Relaxed structures: CsBr

Biaxial strain was applied to CsBr in the (110) plane. Positive strain is tensile. The atoms and the rest of the lattice relaxed, so that the only stress is the imposed one.

CsBr (Pm-3m), relaxed in vdW-DF2 (SIESTA):
{"group": "Pm-3m", "cell": {"a": 4.419}, "sites": [["Br", "1b", 0.5, 0.5, 0.5], ["Cs", "1a", 0, 0, 0]]}

CsBr (Pm-3m), -0.8% biaxial strain in the (110) plane, relaxed in HSE06 (VASP):
{"group": "Cmmm", "cell": {"a": 6.117, "b": 6.203, "c": 4.325}, "sites": [["Br", "2c", 0, 0.5, 0.5], ["Cs", "2a", 0, 0, 0]]}

CsBr (Pm-3m), -0.8% biaxial strain in the (110) plane, relaxed in PBEsol (GPAW):
{"group": "Cmmm", "cell": {"a": 5.958, "b": 6.04, "c": 4.213}, "sites": [["Br", "2c", 0, 0.5, 0.5], ["Cs", "2a", 0, 0, 0]]}

CsBr (Pm-3m), -0.8% biaxial strain in the (110) plane, relaxed in r2SCAN (VASP):
{"group": "Cmmm", "cell": {"a": 6.067, "b": 6.152, "c": 4.29}, "sites": [["Br", "2c", 0, 0.5, 0.5], ["Cs", "2a", 0, 0, 0]]}

CsBr (Pm-3m), -0.8% biaxial strain in the (110) plane, relaxed in LDA (ABINIT):
{"group": "Cmmm", "cell": {"a": 5.805, "b": 5.883, "c": 4.105}, "sites": [["Br", "2c", 0, 0.5, 0.5], ["Cs", "2a", 0, 0, 0]]}

CsBr (Pm-3m), -0.8% biaxial strain in the (110) plane, relaxed in vdW-DF2 (SIESTA):
{"group": "Cmmm", "cell": {"a": 6.199, "b": 6.288, "c": 4.384}, "sites": [["Br", "2c", 0, 0.5, 0.5], ["Cs", "2a", 0, 0, 0]]}

CsBr (Pm-3m), -1.6% biaxial strain in the (110) plane, relaxed in HSE06 (VASP):
{"group": "Cmmm", "cell": {"a": 6.067, "b": 6.24, "c": 4.29}, "sites": [["Br", "2c", 0, 0.5, 0.5], ["Cs", "2a", 0, 0, 0]]}

CsBr (Pm-3m), -1.6% biaxial strain in the (110) plane, relaxed in PBEsol (GPAW):
{"group": "Cmmm", "cell": {"a": 5.91, "b": 6.073, "c": 4.179}, "sites": [["Br", "2c", 0, 0.5, 0.5], ["Cs", "2a", 0, 0, 0]]}

CsBr (Pm-3m), -1.6% biaxial strain in the (110) plane, relaxed in r2SCAN (VASP):
{"group": "Cmmm", "cell": {"a": 6.018, "b": 6.185, "c": 4.255}, "sites": [["Br", "2c", 0, 0.5, 0.5], ["Cs", "2a", 0, 0, 0]]}

CsBr (Pm-3m), -1.6% biaxial strain in the (110) plane, relaxed in LDA (ABINIT):
{"group": "Cmmm", "cell": {"a": 5.758, "b": 5.916, "c": 4.072}, "sites": [["Br", "2c", 0, 0.5, 0.5], ["Cs", "2a", 0, 0, 0]]}

CsBr (Pm-3m), -1.6% biaxial strain in the (110) plane, relaxed in vdW-DF2 (SIESTA):
{"group": "Cmmm", "cell": {"a": 6.149, "b": 6.327, "c": 4.348}, "sites": [["Br", "2c", 0, 0.5, 0.5], ["Cs", "2a", 0, 0, 0]]}

CsBr (Pm-3m), -2.4% biaxial strain in the (110) plane, relaxed in HSE06 (VASP):
{"group": "Cmmm", "cell": {"a": 6.018, "b": 6.277, "c": 4.255}, "sites": [["Br", "2c", 0, 0.5, 0.5], ["Cs", "2a", 0, 0, 0]]}

CsBr (Pm-3m), -2.4% biaxial strain in the (110) plane, relaxed in r2SCAN (VASP):
{"group": "Cmmm", "cell": {"a": 5.969, "b": 6.219, "c": 4.221}, "sites": [["Br", "2c", 0, 0.5, 0.5], ["Cs", "2a", 0, 0, 0]]}

CsBr (Pm-3m), -2.4% biaxial strain in the (110) plane, relaxed in LDA (ABINIT):
{"group": "Cmmm", "cell": {"a": 5.711, "b": 5.948, "c": 4.039}, "sites": [["Br", "2c", 0, 0.5, 0.5], ["Cs", "2a", 0, 0, 0]]}

CsBr (Pm-3m), -2.4% biaxial strain in the (110) plane, relaxed in vdW-DF2 (SIESTA):
{"group": "Cmmm", "cell": {"a": 6.099, "b": 6.366, "c": 4.313}, "sites": [["Br", "2c", 0, 0.5, 0.5], ["Cs", "2a", 0, 0, 0]]}

CsBr (Pm-3m), -2.4% biaxial strain in the (110) plane, other dimensions held, relaxed in HSE06 (VASP):
{"group": "Cmmm", "cell": {"a": 6.018, "b": 6.166, "c": 4.255}, "sites": [["Br", "2c", 0, 0.5, 0.5], ["Cs", "2a", 0, 0, 0]]}

CsBr (Pm-3m), -2.4% biaxial strain in the (110) plane, other dimensions held, relaxed in PBEsol (GPAW):
{"group": "Cmmm", "cell": {"a": 5.862, "b": 6.007, "c": 4.145}, "sites": [["Br", "2c", 0, 0.5, 0.5], ["Cs", "2a", 0, 0, 0]]}

CsBr (Pm-3m), -2.4% biaxial strain in the (110) plane, other dimensions held, relaxed in r2SCAN (VASP):
{"group": "Cmmm", "cell": {"a": 5.969, "b": 6.116, "c": 4.221}, "sites": [["Br", "2c", 0, 0.5, 0.5], ["Cs", "2a", 0, 0, 0]]}

CsBr (Pm-3m), -2.4% biaxial strain in the (110) plane, other dimensions held, relaxed in LDA (ABINIT):
{"group": "Cmmm", "cell": {"a": 5.711, "b": 5.852, "c": 4.039}, "sites": [["Br", "2c", 0, 0.5, 0.5], ["Cs", "2a", 0, 0, 0]]}

CsBr (Pm-3m), -2.4% biaxial strain in the (110) plane, other dimensions held, relaxed in vdW-DF2 (SIESTA):
{"group": "Cmmm", "cell": {"a": 6.099, "b": 6.249, "c": 4.313}, "sites": [["Br", "2c", 0, 0.5, 0.5], ["Cs", "2a", 0, 0, 0]]}
